Relaxed structures: Ta3MoSi2

Films of Ta3MoSi2 with (110) faces were cut to different thicknesses. Each has the bulk's composition, and bare surfaces. Indices refer to the conventional cell of the ordered crystal (Fmm2). On the tetragonal axes of the simpler crystal in which Mo and Ta aren't told apart, (110) is of the type {112}. The in-plane lattice was held at the bulk's, and all atoms relaxed.

The (110) surface of Ta3MoSi2 (Fmm2), 4.3 Å film, relaxed in r2SCAN:
12
Lattice="8.6494 0 0 0 4.9854 0 0 0 16.5798" pbc="T T F"
Si 2.139 3.904 6.904
Ta 8.629 2.534 6.967
Si 6.492 3.929 7.018
Ta 2.856 1.401 7.319
Mo 5.83 1.429 7.522
Ta 0.002 0.024 8.182
Ta 4.327 3.818 8.398
Mo 1.505 2.413 9.058
Ta 7.181 2.442 9.26
Ta 4.304 1.308 9.613
Si 2.167 4.899 9.562
Si 6.464 4.924 9.676

The (110) surface of Ta3MoSi2 (Fmm2), 4.3 Å film, relaxed in PBEsol:
12
Lattice="8.6151 0 0 0 4.9594 0 0 0 16.5798" pbc="T T F"
Si 2.139 3.887 6.899
Ta 8.592 2.519 6.972
Si 6.451 3.906 7.018
Ta 2.86 1.394 7.319
Mo 5.807 1.418 7.534
Ta 8.612 0.019 8.168
Ta 4.304 3.804 8.412
Mo 1.499 2.405 9.045
Ta 7.168 2.428 9.261
Ta 4.285 1.303 9.608
Si 2.144 4.876 9.562
Si 6.446 4.894 9.681

The (110) surface of Ta3MoSi2 (Fmm2), 6.5 Å film, relaxed in r2SCAN:
18
Lattice="8.6494 0 0 0 4.9854 0 0 0 18.7469" pbc="T T F"
Ta 0.012 2.491 6.93
Si 2.196 3.844 6.996
Si 6.443 3.874 6.992
Ta 2.954 1.384 7.334
Mo 5.682 1.441 7.466
Ta 0.008 0.02 7.938
Ta 4.323 3.735 8.511
Si 2.187 0.069 9.373
Si 6.439 0.069 9.373
Mo 1.487 2.562 9.373
Ta 7.199 2.562 9.373
Ta 4.323 1.388 10.236
Ta 0.008 0.118 10.809
Mo 5.682 3.682 11.281
Ta 2.954 3.739 11.413
Si 6.443 1.249 11.755
Si 2.196 1.28 11.751
Ta 0.012 2.632 11.817

The (110) surface of Ta3MoSi2 (Fmm2), 6.5 Å film, relaxed in PBEsol:
18
Lattice="8.6151 0 0 0 4.9594 0 0 0 18.7469" pbc="T T F"
Ta 0.009 2.47 6.953
Si 2.191 3.822 6.995
Si 6.404 3.849 6.989
Ta 2.961 1.376 7.345
Mo 5.663 1.425 7.465
Ta 0.003 0.01 7.939
Ta 4.301 3.713 8.522
Si 2.176 0.069 9.373
Si 6.411 0.069 9.373
Mo 1.478 2.548 9.373
Ta 7.173 2.548 9.373
Ta 4.301 1.383 10.224
Ta 0.003 0.127 10.808
Mo 5.663 3.671 11.282
Ta 2.961 3.72 11.402
Si 6.404 1.248 11.758
Si 2.191 1.274 11.752
Ta 0.009 2.627 11.794

The (110) surface of Ta3MoSi2 (Fmm2), 8.7 Å film, relaxed in r2SCAN:
24
Lattice="8.6494 0 0 0 4.9854 0 0 0 20.914" pbc="T T F"
Ta 8.634 2.55 6.874
Si 2.181 3.91 6.977
Si 6.411 3.883 7.001
Mo 5.935 1.405 7.374
Ta 3.014 1.475 7.462
Ta 8.62 0.076 7.901
Ta 4.296 3.815 8.564
Mo 1.419 2.532 9.231
Ta 7.207 2.563 9.344
Si 2.107 0.01 9.373
Si 6.444 0.037 9.409
Ta 4.278 1.383 10.041
Ta 8.603 0.035 10.873
Si 2.119 1.381 11.505
Si 6.432 1.409 11.541
Ta 2.883 3.841 11.57
Mo 5.744 3.872 11.683
Ta 8.62 2.589 12.35
Ta 4.295 1.343 13.013
Mo 1.61 0.013 13.54
Ta 7.339 4.929 13.452
Si 2.086 2.521 13.913
Si 6.506 2.494 13.937
Ta 4.309 3.854 14.04

The (110) surface of Ta3MoSi2 (Fmm2), 8.7 Å film, relaxed in PBEsol:
24
Lattice="8.6151 0 0 0 4.9594 0 0 0 20.914" pbc="T T F"
Ta 8.597 2.523 6.908
Si 6.367 3.845 6.999
Si 2.184 3.876 6.978
Mo 5.879 1.38 7.389
Ta 3.044 1.45 7.46
Ta 8.581 0.059 7.897
Ta 4.278 3.782 8.586
Mo 1.41 2.524 9.242
Si 2.102 0.014 9.365
Si 6.414 0.035 9.413
Ta 7.187 2.55 9.359
Ta 4.262 1.376 10.061
Ta 8.57 0.035 10.853
Si 2.106 1.376 11.501
Si 6.41 1.397 11.549
Ta 2.88 3.82 11.555
Mo 5.718 3.847 11.672
Ta 8.585 2.589 12.328
Ta 4.274 1.352 13.017
Mo 1.572 0.031 13.525
Ta 7.351 4.92 13.454
Si 2.059 2.526 13.915
Si 6.492 2.495 13.936
Ta 4.29 3.848 14.007
